Relaxed structures: HfNi5

A uniaxial stress strained HfNi5 along [110]. Positive strain is tensile. The atoms and the rest of the lattice relaxed, so that the only stress is the imposed one.

HfNi5 (F-43m), -3% uniaxial strain along [110], spin-polarized, relaxed in PBE (VASP):
{"group": "Imm2", "cell": {"a": 4.579, "b": 4.755, "c": 6.75}, "sites": [["Hf", "2a", 0, 0, 0.4985], ["Ni", "2b", 0, 0.5, 0.748], ["Ni", "4c", 0.2482, 0, 0.8762], ["Ni", "4d", 0, 0.247, 0.1256]]}

HfNi5 (F-43m), -1.5% uniaxial strain along [110], spin-polarized, relaxed in PBE (VASP):
{"group": "Imm2", "cell": {"a": 4.65, "b": 4.737, "c": 6.712}, "sites": [["Hf", "2a", 0, 0, 0.4993], ["Ni", "2b", 0, 0.5, 0.7491], ["Ni", "4c", 0.2482, 0, 0.876], ["Ni", "4d", 0, 0.2476, 0.1248]]}

HfNi5 (F-43m), +1.5% uniaxial strain along [110], spin-polarized, relaxed in PBE (VASP):
{"group": "Imm2", "cell": {"a": 4.705, "b": 4.792, "c": 6.641}, "sites": [["Hf", "2a", 0, 0, 0.4994], ["Ni", "2b", 0, 0.5, 0.7492], ["Ni", "4c", 0.2488, 0, 0.8765], ["Ni", "4d", 0, 0.2482, 0.1242]]}

HfNi5 (F-43m), +3% uniaxial strain along [110], spin-polarized, relaxed in PBE (VASP):
{"group": "Imm2", "cell": {"a": 4.69, "b": 4.862, "c": 6.607}, "sites": [["Hf", "2a", 0, 0, 0.4988], ["Ni", "2b", 0, 0.5, 0.7486], ["Ni", "4c", 0.2493, 0, 0.8771], ["Ni", "4d", 0, 0.2483, 0.1242]]}

HfNi5 (F-43m), +3% uniaxial strain along [110], other dimensions held, spin-polarized, relaxed in PBE (VASP):
{"group": "Imm2", "cell": {"a": 4.721, "b": 4.862, "c": 6.676}, "sites": [["Hf", "2a", 0, 0, 0.499], ["Ni", "2b", 0, 0.5, 0.7486], ["Ni", "4c", 0.249, 0, 0.8768], ["Ni", "4d", 0, 0.2481, 0.1244]]}
